Relaxed structures: ZrNbSi2Bi2

A uniaxial stress strained ZrNbSi2Bi2 along [001]. Positive strain is tensile. The atoms and the rest of the lattice relaxed, so that the only stress is the imposed one.

ZrNbSi2Bi2 (P4mm), relaxed in mBEEF (VASP):
{"group": "P4mm", "cell": {"a": 3.733, "c": 8.613}, "sites": [["Bi", "1a", 0, 0, 0.3651], ["Bi", "1b", 0.5, 0.5, 0.1289], ["Nb", "1b", 0.5, 0.5, 0.5098], ["Si", "2c", 0, 0.5, 0.7327], ["Zr", "1a", 0, 0, 0.9731]]}

ZrNbSi2Bi2 (P4mm), -2.4% uniaxial strain along [001], relaxed in r2SCAN (VASP):
{"group": "P4mm", "cell": {"a": 3.796, "c": 8.471}, "sites": [["Bi", "1a", 0, 0, 0.3653], ["Bi", "1b", 0.5, 0.5, 0.1264], ["Nb", "1b", 0.5, 0.5, 0.5082], ["Si", "2c", 0, 0.5, 0.7335], ["Zr", "1a", 0, 0, 0.9755]]}

ZrNbSi2Bi2 (P4mm), -2.4% uniaxial strain along [001], relaxed in PBEsol (GPAW):
{"group": "P4mm", "cell": {"a": 3.762, "c": 8.387}, "sites": [["Bi", "1a", 0, 0, 0.3644], ["Bi", "1b", 0.5, 0.5, 0.1264], ["Nb", "1b", 0.5, 0.5, 0.5071], ["Si", "2c", 0, 0.5, 0.734], ["Zr", "1a", 0, 0, 0.9765]]}

ZrNbSi2Bi2 (P4mm), -2.4% uniaxial strain along [001], relaxed in mBEEF (VASP):
{"group": "P4mm", "cell": {"a": 3.76, "c": 8.406}, "sites": [["Bi", "1a", 0, 0, 0.3645], ["Bi", "1b", 0.5, 0.5, 0.1289], ["Nb", "1b", 0.5, 0.5, 0.5072], ["Si", "2c", 0, 0.5, 0.733], ["Zr", "1a", 0, 0, 0.9756]]}

ZrNbSi2Bi2 (P4mm), -1.2% uniaxial strain along [001], relaxed in r2SCAN (VASP):
{"group": "P4mm", "cell": {"a": 3.783, "c": 8.575}, "sites": [["Bi", "1a", 0, 0, 0.3656], ["Bi", "1b", 0.5, 0.5, 0.1264], ["Nb", "1b", 0.5, 0.5, 0.5095], ["Si", "2c", 0, 0.5, 0.7333], ["Zr", "1a", 0, 0, 0.9743]]}

ZrNbSi2Bi2 (P4mm), -1.2% uniaxial strain along [001], relaxed in PBEsol (GPAW):
{"group": "P4mm", "cell": {"a": 3.748, "c": 8.49}, "sites": [["Bi", "1a", 0, 0, 0.3645], ["Bi", "1b", 0.5, 0.5, 0.1266], ["Nb", "1b", 0.5, 0.5, 0.5083], ["Si", "2c", 0, 0.5, 0.7338], ["Zr", "1a", 0, 0, 0.9753]]}

ZrNbSi2Bi2 (P4mm), -1.2% uniaxial strain along [001], relaxed in mBEEF (VASP):
{"group": "P4mm", "cell": {"a": 3.747, "c": 8.509}, "sites": [["Bi", "1a", 0, 0, 0.3647], ["Bi", "1b", 0.5, 0.5, 0.129], ["Nb", "1b", 0.5, 0.5, 0.5085], ["Si", "2c", 0, 0.5, 0.7329], ["Zr", "1a", 0, 0, 0.9744]]}

ZrNbSi2Bi2 (P4mm), +1.2% uniaxial strain along [001], relaxed in r2SCAN (VASP):
{"group": "P4mm", "cell": {"a": 3.757, "c": 8.784}, "sites": [["Bi", "1a", 0, 0, 0.3666], ["Bi", "1b", 0.5, 0.5, 0.126], ["Nb", "1b", 0.5, 0.5, 0.5123], ["Si", "2c", 0, 0.5, 0.7329], ["Zr", "1a", 0, 0, 0.9715]]}

ZrNbSi2Bi2 (P4mm), +1.2% uniaxial strain along [001], relaxed in PBEsol (GPAW):
{"group": "P4mm", "cell": {"a": 3.723, "c": 8.696}, "sites": [["Bi", "1a", 0, 0, 0.3653], ["Bi", "1b", 0.5, 0.5, 0.1268], ["Nb", "1b", 0.5, 0.5, 0.5107], ["Si", "2c", 0, 0.5, 0.7333], ["Zr", "1a", 0, 0, 0.9729]]}

ZrNbSi2Bi2 (P4mm), +1.2% uniaxial strain along [001], relaxed in mBEEF (VASP):
{"group": "P4mm", "cell": {"a": 3.721, "c": 8.716}, "sites": [["Bi", "1a", 0, 0, 0.3656], ["Bi", "1b", 0.5, 0.5, 0.1289], ["Nb", "1b", 0.5, 0.5, 0.511], ["Si", "2c", 0, 0.5, 0.7325], ["Zr", "1a", 0, 0, 0.9718]]}

ZrNbSi2Bi2 (P4mm), +2.4% uniaxial strain along [001], relaxed in r2SCAN (VASP):
{"group": "P4mm", "cell": {"a": 3.745, "c": 8.888}, "sites": [["Bi", "1a", 0, 0, 0.3675], ["Bi", "1b", 0.5, 0.5, 0.1256], ["Nb", "1b", 0.5, 0.5, 0.5137], ["Si", "2c", 0, 0.5, 0.7327], ["Zr", "1a", 0, 0, 0.9701]]}

ZrNbSi2Bi2 (P4mm), +2.4% uniaxial strain along [001], relaxed in PBEsol (GPAW):
{"group": "P4mm", "cell": {"a": 3.712, "c": 8.799}, "sites": [["Bi", "1a", 0, 0, 0.366], ["Bi", "1b", 0.5, 0.5, 0.1266], ["Nb", "1b", 0.5, 0.5, 0.5119], ["Si", "2c", 0, 0.5, 0.7331], ["Zr", "1a", 0, 0, 0.9715]]}

ZrNbSi2Bi2 (P4mm), +2.4% uniaxial strain along [001], relaxed in mBEEF (VASP):
{"group": "P4mm", "cell": {"a": 3.71, "c": 8.819}, "sites": [["Bi", "1a", 0, 0, 0.3665], ["Bi", "1b", 0.5, 0.5, 0.1288], ["Nb", "1b", 0.5, 0.5, 0.5122], ["Si", "2c", 0, 0.5, 0.7323], ["Zr", "1a", 0, 0, 0.9704]]}

ZrNbSi2Bi2 (P4mm), +2.4% uniaxial strain along [001], other dimensions held, relaxed in r2SCAN (VASP):
{"group": "P4mm", "cell": {"a": 3.769, "c": 8.888}, "sites": [["Bi", "1a", 0, 0, 0.368], ["Bi", "1b", 0.5, 0.5, 0.1248], ["Nb", "1b", 0.5, 0.5, 0.5138], ["Si", "2c", 0, 0.5, 0.7327], ["Zr", "1a", 0, 0, 0.9702]]}

ZrNbSi2Bi2 (P4mm), +2.4% uniaxial strain along [001], other dimensions held, relaxed in PBEsol (GPAW):
{"group": "P4mm", "cell": {"a": 3.735, "c": 8.799}, "sites": [["Bi", "1a", 0, 0, 0.3665], ["Bi", "1b", 0.5, 0.5, 0.1261], ["Nb", "1b", 0.5, 0.5, 0.512], ["Si", "2c", 0, 0.5, 0.7331], ["Zr", "1a", 0, 0, 0.9716]]}

ZrNbSi2Bi2 (P4mm), +2.4% uniaxial strain along [001], other dimensions held, relaxed in mBEEF (VASP):
{"group": "P4mm", "cell": {"a": 3.733, "c": 8.819}, "sites": [["Bi", "1a", 0, 0, 0.3669], ["Bi", "1b", 0.5, 0.5, 0.1282], ["Nb", "1b", 0.5, 0.5, 0.5124], ["Si", "2c", 0, 0.5, 0.7322], ["Zr", "1a", 0, 0, 0.9704]]}
